Relaxed structures: Mg5ZnGa2

In Mg5ZnGa2, one Zn atom in 6 was replaced by Li, Cu or In. All runs used one cell of 48 atoms, in which the atoms and the lattice relaxed.

Mg5ZnGa2 (P63/mmc), relaxed in r2SCAN:
{"group": "P6_3/mmc", "cell": {"a": 4.619, "c": 17.531}, "sites": [["Ga", "4f", "1/3", "2/3", 0.106], ["Mg", "2d", "1/3", "2/3", 0.75], ["Mg", "4e", 0, 0, 0.1567], ["Mg", "4f", "1/3", "2/3", 0.552], ["Zn", "2c", "1/3", "2/3", 0.25]]}

Mg5ZnGa2 (P63/mmc), relaxed in PBEsol:
{"group": "P6_3/mmc", "cell": {"a": 4.612, "c": 17.553}, "sites": [["Ga", "4f", "1/3", "2/3", 0.1064], ["Mg", "2d", "1/3", "2/3", 0.75], ["Mg", "4e", 0, 0, 0.1567], ["Mg", "4f", "1/3", "2/3", 0.5516], ["Zn", "2c", "1/3", "2/3", 0.25]]}

Mg5ZnGa2 (P63/mmc), relaxed in HSE06:
{"group": "P6_3/mmc", "cell": {"a": 4.654, "c": 17.675}, "sites": [["Ga", "4f", "1/3", "2/3", 0.6061], ["Mg", "2c", "1/3", "2/3", 0.25], ["Mg", "4e", 0, 0, 0.1555], ["Mg", "4f", "1/3", "2/3", 0.0516], ["Zn", "2d", "1/3", "2/3", 0.75]]}

Mg5ZnGa2 (P63/mmc), relaxed in HISS:
{"group": "P6_3/mmc", "cell": {"a": 4.647, "c": 17.608}, "sites": [["Ga", "4f", "1/3", "2/3", 0.1066], ["Mg", "2d", "1/3", "2/3", 0.75], ["Mg", "4e", 0, 0, 0.1551], ["Mg", "4f", "1/3", "2/3", 0.5515], ["Zn", "2c", "1/3", "2/3", 0.25]]}

Li substituting for Zn in Mg5ZnGa2 (P63/mmc), 1 in 6, relaxed in r2SCAN:
{"group": "P-62m", "cell": {"a": 8.003, "c": 17.548}, "sites": [["Ga", "2e", 0, 0, 0.3573], ["Ga", "4h", "1/3", "2/3", 0.3557], ["Ga", "6i", 0, 0.3338, 0.144], ["Li", "1b", 0, 0, 0.5], ["Mg", "1a", 0, 0, 0], ["Mg", "2c", "1/3", "2/3", 0], ["Mg", "2e", 0, 0, 0.1996], ["Mg", "3g", 0, 0.3305, 0.5], ["Mg", "4h", "1/3", "2/3", 0.1986], ["Mg", "6i", 0, 0.3317, 0.3027], ["Mg", "6i", 0, 0.6646, 0.4063], ["Mg", "6i", 0, 0.6671, 0.093], ["Zn", "2d", "1/3", "2/3", 0.5], ["Zn", "3f", 0, 0.3334, 0]]}

Li substituting for Zn in Mg5ZnGa2 (P63/mmc), 1 in 6, relaxed in PBEsol:
{"group": "P-62m", "cell": {"a": 7.991, "c": 17.563}, "sites": [["Ga", "2e", 0, 0, 0.3577], ["Ga", "4h", "1/3", "2/3", 0.3562], ["Ga", "6i", 0, 0.3337, 0.1437], ["Li", "1b", 0, 0, 0.5], ["Mg", "1a", 0, 0, 0], ["Mg", "2c", "1/3", "2/3", 0], ["Mg", "2e", 0, 0, 0.2001], ["Mg", "3g", 0, 0.3307, 0.5], ["Mg", "4h", "1/3", "2/3", 0.1989], ["Mg", "6i", 0, 0.3319, 0.3024], ["Mg", "6i", 0, 0.665, 0.4064], ["Mg", "6i", 0, 0.6671, 0.0932], ["Zn", "2d", "1/3", "2/3", 0.5], ["Zn", "3f", 0, 0.3335, 0]]}

Li substituting for Zn in Mg5ZnGa2 (P63/mmc), 1 in 6, relaxed in HSE06:
{"group": "P-62m", "cell": {"a": 8.056, "c": 17.706}, "sites": [["Ga", "2e", 0, 0, 0.358], ["Ga", "4h", "1/3", "2/3", 0.3557], ["Ga", "6i", 0, 0.3337, 0.1439], ["Li", "1b", 0, 0, 0.5], ["Mg", "1a", 0, 0, 0], ["Mg", "2c", "1/3", "2/3", 0], ["Mg", "2e", 0, 0, 0.2005], ["Mg", "3g", 0, 0.3286, 0.5], ["Mg", "4h", "1/3", "2/3", 0.199], ["Mg", "6i", 0, 0.3319, 0.3023], ["Mg", "6i", 0, 0.6645, 0.4053], ["Mg", "6i", 0, 0.6672, 0.0942], ["Zn", "2d", "1/3", "2/3", 0.5], ["Zn", "3f", 0, 0.3334, 0]]}

Li substituting for Zn in Mg5ZnGa2 (P63/mmc), 1 in 6, relaxed in HISS:
{"group": "P-62m", "cell": {"a": 8.047, "c": 17.63}, "sites": [["Ga", "2e", 0, 0, 0.3582], ["Ga", "4h", "1/3", "2/3", 0.3562], ["Ga", "6i", 0, 0.3339, 0.1435], ["Li", "1b", 0, 0, 0.5], ["Mg", "1a", 0, 0, 0], ["Mg", "2c", "1/3", "2/3", 0], ["Mg", "2e", 0, 0, 0.2005], ["Mg", "3g", 0, 0.3285, 0.5], ["Mg", "4h", "1/3", "2/3", 0.1992], ["Mg", "6i", 0, 0.3319, 0.3022], ["Mg", "6i", 0, 0.6644, 0.4047], ["Mg", "6i", 0, 0.6673, 0.0946], ["Zn", "2d", "1/3", "2/3", 0.5], ["Zn", "3f", 0, 0.3333, 0]]}

Cu substituting for Zn in Mg5ZnGa2 (P63/mmc), 1 in 6, relaxed in r2SCAN:
{"group": "P-62m", "cell": {"a": 7.977, "c": 17.526}, "sites": [["Cu", "1b", 0, 0, 0.5], ["Ga", "2e", 0, 0, 0.3604], ["Ga", "4h", "1/3", "2/3", 0.3559], ["Ga", "6i", 0, 0.333, 0.1441], ["Mg", "1a", 0, 0, 0], ["Mg", "2c", "1/3", "2/3", 0], ["Mg", "2e", 0, 0, 0.2009], ["Mg", "3g", 0, 0.3241, 0.5], ["Mg", "4h", "1/3", "2/3", 0.1983], ["Mg", "6i", 0, 0.3322, 0.3022], ["Mg", "6i", 0, 0.6651, 0.4082], ["Mg", "6i", 0, 0.6669, 0.0932], ["Zn", "2d", "1/3", "2/3", 0.5], ["Zn", "3f", 0, 0.3333, 0]]}

Cu substituting for Zn in Mg5ZnGa2 (P63/mmc), 1 in 6, relaxed in PBEsol:
{"group": "P-62m", "cell": {"a": 7.967, "c": 17.523}, "sites": [["Cu", "1b", 0, 0, 0.5], ["Ga", "2e", 0, 0, 0.361], ["Ga", "4h", "1/3", "2/3", 0.3564], ["Ga", "6i", 0, 0.333, 0.1438], ["Mg", "1a", 0, 0, 0], ["Mg", "2c", "1/3", "2/3", 0], ["Mg", "2e", 0, 0, 0.2015], ["Mg", "3g", 0, 0.3243, 0.5], ["Mg", "4h", "1/3", "2/3", 0.1988], ["Mg", "6i", 0, 0.3321, 0.3021], ["Mg", "6i", 0, 0.6652, 0.4082], ["Mg", "6i", 0, 0.6669, 0.0935], ["Zn", "2d", "1/3", "2/3", 0.5], ["Zn", "3f", 0, 0.3333, 0]]}

Cu substituting for Zn in Mg5ZnGa2 (P63/mmc), 1 in 6, relaxed in HSE06:
{"group": "P-62m", "cell": {"a": 8.034, "c": 17.677}, "sites": [["Cu", "1b", 0, 0, 0.5], ["Ga", "2e", 0, 0, 0.3607], ["Ga", "4h", "1/3", "2/3", 0.3559], ["Ga", "6i", 0, 0.3331, 0.1439], ["Mg", "1a", 0, 0, 0], ["Mg", "2c", "1/3", "2/3", 0], ["Mg", "2e", 0, 0, 0.2016], ["Mg", "3g", 0, 0.3229, 0.5], ["Mg", "4h", "1/3", "2/3", 0.1987], ["Mg", "6i", 0, 0.3319, 0.3018], ["Mg", "6i", 0, 0.6645, 0.407], ["Mg", "6i", 0, 0.6669, 0.0945], ["Zn", "2d", "1/3", "2/3", 0.5], ["Zn", "3f", 0, 0.3333, 0]]}

Cu substituting for Zn in Mg5ZnGa2 (P63/mmc), 1 in 6, relaxed in HISS:
{"group": "P-62m", "cell": {"a": 8.023, "c": 17.612}, "sites": [["Cu", "1b", 0, 0, 0.5], ["Ga", "2e", 0, 0, 0.3609], ["Ga", "4h", "1/3", "2/3", 0.3563], ["Ga", "6i", 0, 0.3332, 0.1435], ["Mg", "1a", 0, 0, 0], ["Mg", "2c", "1/3", "2/3", 0], ["Mg", "2e", 0, 0, 0.2017], ["Mg", "3g", 0, 0.3227, 0.5], ["Mg", "4h", "1/3", "2/3", 0.1989], ["Mg", "6i", 0, 0.332, 0.3017], ["Mg", "6i", 0, 0.6644, 0.4066], ["Mg", "6i", 0, 0.667, 0.0948], ["Zn", "2d", "1/3", "2/3", 0.5], ["Zn", "3f", 0, 0.3333, 0]]}

In substituting for Zn in Mg5ZnGa2 (P63/mmc), 1 in 6, relaxed in r2SCAN:
{"group": "P-62m", "cell": {"a": 8.026, "c": 17.697}, "sites": [["Ga", "2e", 0, 0, 0.3446], ["Ga", "4h", "1/3", "2/3", 0.3562], ["Ga", "6i", 0, 0.3345, 0.143], ["In", "1b", 0, 0, 0.5], ["Mg", "1a", 0, 0, 0], ["Mg", "2c", "1/3", "2/3", 0], ["Mg", "2e", 0, 0, 0.1917], ["Mg", "3g", 0, 0.3499, 0.5], ["Mg", "4h", "1/3", "2/3", 0.197], ["Mg", "6i", 0, 0.3345, 0.3], ["Mg", "6i", 0, 0.6667, 0.0922], ["Mg", "6i", 0, 0.6702, 0.4037], ["Zn", "2d", "1/3", "2/3", 0.5], ["Zn", "3f", 0, 0.3335, 0]]}

In substituting for Zn in Mg5ZnGa2 (P63/mmc), 1 in 6, relaxed in PBEsol:
{"group": "P-62m", "cell": {"a": 8.012, "c": 17.73}, "sites": [["Ga", "2e", 0, 0, 0.3449], ["Ga", "4h", "1/3", "2/3", 0.3567], ["Ga", "6i", 0, 0.3344, 0.1427], ["In", "1b", 0, 0, 0.5], ["Mg", "1a", 0, 0, 0], ["Mg", "2c", "1/3", "2/3", 0], ["Mg", "2e", 0, 0, 0.1921], ["Mg", "3g", 0, 0.3496, 0.5], ["Mg", "4h", "1/3", "2/3", 0.1975], ["Mg", "6i", 0, 0.3348, 0.2997], ["Mg", "6i", 0, 0.6667, 0.0923], ["Mg", "6i", 0, 0.6705, 0.4034], ["Zn", "2d", "1/3", "2/3", 0.5], ["Zn", "3f", 0, 0.3334, 0]]}

In substituting for Zn in Mg5ZnGa2 (P63/mmc), 1 in 6, relaxed in HSE06:
{"group": "P-62m", "cell": {"a": 8.085, "c": 17.841}, "sites": [["Ga", "2e", 0, 0, 0.3453], ["Ga", "4h", "1/3", "2/3", 0.3565], ["Ga", "6i", 0, 0.3342, 0.143], ["In", "1b", 0, 0, 0.5], ["Mg", "1a", 0, 0, 0], ["Mg", "2c", "1/3", "2/3", 0], ["Mg", "2e", 0, 0, 0.1922], ["Mg", "3g", 0, 0.3491, 0.5], ["Mg", "4h", "1/3", "2/3", 0.1975], ["Mg", "6i", 0, 0.3345, 0.2998], ["Mg", "6i", 0, 0.6666, 0.0935], ["Mg", "6i", 0, 0.6702, 0.4023], ["Zn", "2d", "1/3", "2/3", 0.5], ["Zn", "3f", 0, 0.3335, 0]]}

In substituting for Zn in Mg5ZnGa2 (P63/mmc), 1 in 6, relaxed in HISS:
{"group": "P-62m", "cell": {"a": 8.077, "c": 17.746}, "sites": [["Ga", "2e", 0, 0, 0.3459], ["Ga", "4h", "1/3", "2/3", 0.3569], ["Ga", "6i", 0, 0.3342, 0.1425], ["In", "1b", 0, 0, 0.5], ["Mg", "1a", 0, 0, 0], ["Mg", "2c", "1/3", "2/3", 0], ["Mg", "2e", 0, 0, 0.1922], ["Mg", "3g", 0, 0.3492, 0.5], ["Mg", "4h", "1/3", "2/3", 0.1975], ["Mg", "6i", 0, 0.3344, 0.2997], ["Mg", "6i", 0, 0.6665, 0.094], ["Mg", "6i", 0, 0.6701, 0.402], ["Zn", "2d", "1/3", "2/3", 0.5], ["Zn", "3f", 0, 0.3336, 0]]}
